Relaxed structures: TiIrSi

In TiIrSi, one Ti atom in 8 was replaced by Li, Cr or Co. All runs used one cell of 24 atoms, in which the atoms and the lattice relaxed.

Li substituting for Ti in TiIrSi (Pnma), 1 in 8, relaxed in r2SCAN:
24
Lattice="-6.2243 3.8787 0.0144 6.2243 3.8787 -0.0144 0.0168 -3.8787 -7.1831" pbc="T T T"
Ir 4.145 0.97 -6.765
Ir -2.105 0.97 -6.715
Si -4.525 0.97 -6.278
Si 1.761 0.97 -6.307
Ti -0.13 -0.882 -5.895
Ti -0.13 2.821 -5.895
Ti -3.236 2.912 -4.864
Ti 2.988 2.906 -4.878
Si 4.854 0.97 -4.535
Si -1.431 0.97 -4.387
Ir 0.981 0.97 -4.039
Ir 1.008 4.848 -4.038
Ir -0.952 -0.998 -3.164
Ir -0.952 2.938 -3.164
Si -4.793 2.889 -2.677
Si 1.431 2.929 -2.691
Li -2.985 0.97 -2.274
Ti 3.27 0.97 -2.31
Ti 0.099 0.97 -1.347
Ti 0.152 4.848 -1.274
Si -1.741 2.9 -0.923
Si 4.483 2.918 -0.938
Ir -4.109 2.949 -0.412
Ir 2.116 2.87 -0.426

Li substituting for Ti in TiIrSi (Pnma), 1 in 8, relaxed in PBEsol:
24
Lattice="-6.1697 3.8688 0.0135 6.1697 3.8688 -0.0135 0.0156 -3.8688 -7.1696" pbc="T T T"
Ir 4.107 0.967 -6.759
Ir -2.093 0.967 -6.714
Si -4.504 0.967 -6.266
Si 1.734 0.967 -6.283
Ti -0.132 -0.89 -5.885
Ti -0.132 2.824 -5.885
Ti -3.209 2.899 -4.857
Ti 2.96 2.904 -4.87
Si 4.79 0.967 -4.525
Si -1.431 0.967 -4.393
Ir 0.971 0.967 -4.021
Ir 0.992 4.836 -4.022
Ir -0.945 -0.993 -3.165
Ir -0.945 2.928 -3.165
Si -4.735 2.883 -2.67
Si 1.435 2.92 -2.684
Li -2.948 0.967 -2.271
Ti 3.241 0.967 -2.302
Ti 0.105 0.967 -1.343
Ti 0.154 4.836 -1.274
Si -1.71 2.894 -0.923
Si 4.46 2.909 -0.937
Ir -4.073 2.936 -0.404
Ir 2.097 2.867 -0.418

Li substituting for Ti in TiIrSi (Pnma), 1 in 8, relaxed in HSE06:
24
Lattice="-6.1757 3.8778 0.0222 6.1757 3.8778 -0.0222 0.0256 -3.8778 -7.171" pbc="T T T"
Ir 4.164 0.969 -6.797
Ir -2.023 0.969 -6.748
Si 1.77 0.969 -6.321
Si -4.389 0.969 -6.194
Ti -0.131 -0.899 -5.814
Ti -0.131 2.838 -5.814
Ti 2.977 2.803 -4.831
Ti -3.199 3.014 -4.809
Si 4.799 0.969 -4.497
Si -1.484 0.969 -4.362
Ir 0.9 0.969 -4.121
Ir 1.007 4.847 -4.017
Ir -0.902 -0.987 -3.125
Ir -0.902 2.926 -3.125
Si -4.684 2.921 -2.689
Si 1.491 2.896 -2.711
Ti 3.24 0.969 -2.384
Li -2.975 0.969 -2.257
Ti 0.098 0.969 -1.391
Ti 0.148 4.847 -1.376
Si 4.388 2.908 -0.97
Si -1.788 2.908 -0.947
Ir 2.054 2.865 -0.387
Ir -4.122 2.951 -0.365

Cr substituting for Ti in TiIrSi (Pnma), 1 in 8, spin-polarized, relaxed in r2SCAN:
24
Lattice="-6.2424 3.8521 -0.0005 6.2424 3.8521 0.0005 -0.0006 -3.8521 -7.1912" pbc="T T T"
Ir -2.156 0.963 -6.713
Ir 4.08 0.963 -6.744
Si -4.564 0.963 -6.342
Si 1.702 0.963 -6.275
Ti -0.139 -0.967 -5.924
Ti -0.139 2.893 -5.924
Ti -3.269 2.863 -4.892
Ti 2.974 2.916 -4.892
Si -1.399 0.963 -4.468
Si 4.83 0.963 -4.5
Ir 0.986 0.963 -4.013
Ir 0.981 4.815 -4.041
Ir -0.992 -0.966 -3.168
Ir -0.992 2.892 -3.168
Si -4.834 2.876 -2.699
Si 1.408 2.902 -2.698
Cr -2.941 0.963 -2.298
Ti 3.27 0.963 -2.275
Ti 0.111 0.963 -1.287
Ti 0.159 4.815 -1.267
Si -1.698 2.896 -0.894
Si 4.544 2.882 -0.893
Ir -4.087 2.871 -0.46
Ir 2.156 2.907 -0.46

Cr substituting for Ti in TiIrSi (Pnma), 1 in 8, spin-polarized, relaxed in PBEsol:
24
Lattice="-6.1842 3.8367 0.0039 6.1842 3.8367 -0.0039 0.0045 -3.8367 -7.1649" pbc="T T T"
Ir 4.049 0.959 -6.754
Ir -2.122 0.959 -6.704
Si -4.529 0.959 -6.317
Si 1.68 0.959 -6.238
Ti -0.143 -0.947 -5.884
Ti -0.143 2.865 -5.884
Ti -3.236 2.837 -4.868
Ti 2.949 2.918 -4.872
Si 4.758 0.959 -4.495
Si -1.425 0.959 -4.423
Ir 0.982 0.959 -3.979
Ir 0.96 4.796 -4.041
Ir -0.963 -0.968 -3.151
Ir -0.963 2.886 -3.151
Si -4.749 2.844 -2.683
Si 1.435 2.911 -2.687
Cr -2.916 0.959 -2.301
Ti 3.238 0.959 -2.277
Ti 0.114 0.959 -1.306
Ti 0.167 4.796 -1.272
Si -1.68 2.878 -0.903
Si 4.504 2.877 -0.907
Ir -4.05 2.855 -0.438
Ir 2.134 2.9 -0.442

Co substituting for Ti in TiIrSi (Pnma), 1 in 8, spin-polarized, relaxed in r2SCAN:
24
Lattice="-6.2253 3.8511 0.0133 6.2253 3.8511 -0.0133 0.0154 -3.8511 -7.1764" pbc="T T T"
Ir 4.112 0.963 -6.77
Ir -2.111 0.963 -6.684
Si -4.544 0.963 -6.33
Si 1.748 0.963 -6.235
Ti -0.141 -0.902 -5.898
Ti -0.141 2.828 -5.898
Ti 2.975 2.943 -4.852
Ti -3.25 2.834 -4.839
Si 4.824 0.963 -4.532
Si -1.439 0.963 -4.362
Ir 0.985 4.814 -4.067
Ir 0.986 0.963 -3.99
Ir -0.946 -0.995 -3.15
Ir -0.946 2.92 -3.15
Si -4.778 2.842 -2.672
Si 1.447 2.935 -2.685
Co -2.906 0.963 -2.393
Ti 3.263 0.963 -2.29
Ti 0.088 0.963 -1.335
Ti 0.179 4.814 -1.259
Si -1.738 2.879 -0.926
Si 4.488 2.898 -0.939
Ir -4.096 2.88 -0.423
Ir 2.129 2.897 -0.437

Co substituting for Ti in TiIrSi (Pnma), 1 in 8, spin-polarized, relaxed in PBEsol:
24
Lattice="-6.1657 3.8287 0.0051 6.1657 3.8287 -0.0051 0.0059 -3.8287 -7.1612" pbc="T T T"
Ir -2.116 0.957 -6.669
Ir 4.044 0.957 -6.748
Si -4.534 0.957 -6.346
Si 1.689 0.957 -6.206
Ti -0.147 -0.908 -5.892
Ti -0.147 2.822 -5.892
Ti 2.935 2.941 -4.852
Ti -3.231 2.802 -4.847
Si 4.739 0.957 -4.509
Si -1.436 0.957 -4.369
Ir 0.95 4.786 -4.059
Ir 0.982 0.957 -3.952
Ir -0.958 -0.975 -3.149
Ir -0.958 2.889 -3.149
Si -4.715 2.808 -2.675
Si 1.451 2.935 -2.68
Co -2.86 0.957 -2.38
Ti 3.23 0.957 -2.269
Ti 0.09 0.957 -1.33
Ti 0.177 4.786 -1.242
Si -1.686 2.868 -0.914
Si 4.479 2.875 -0.919
Ir -4.037 2.839 -0.44
Ir 2.129 2.904 -0.445

Co substituting for Ti in TiIrSi (Pnma), 1 in 8, spin-polarized, relaxed in HSE06 (doubtful):
24
Lattice="-6.2194 3.8382 0.0158 6.2194 3.8382 -0.0158 0.0183 -3.8382 -7.1778" pbc="T T T"
Ir 4.118 0.96 -6.774
Ir -2.088 0.96 -6.695
Si -4.512 0.96 -6.305
Si 1.764 0.96 -6.23
Ti -0.152 -0.885 -5.894
Ti -0.152 2.804 -5.894
Ti -3.25 2.839 -4.833
Ti 2.969 2.919 -4.849
Si 4.849 0.96 -4.551
Si -1.44 0.96 -4.358
Ir 1.004 4.798 -4.067
Ir 0.981 0.96 -3.992
Ir -0.938 -1 -3.154
Ir -0.938 2.92 -3.154
Si -4.79 2.841 -2.657
Si 1.429 2.917 -2.672
Co -2.903 0.96 -2.395
Ti 3.264 0.96 -2.321
Ti 0.095 0.96 -1.324
Ti 0.193 4.798 -1.274
Si 4.46 2.892 -0.961
Si -1.759 2.865 -0.945
Ir -4.102 2.883 -0.409
Ir 2.118 2.874 -0.424
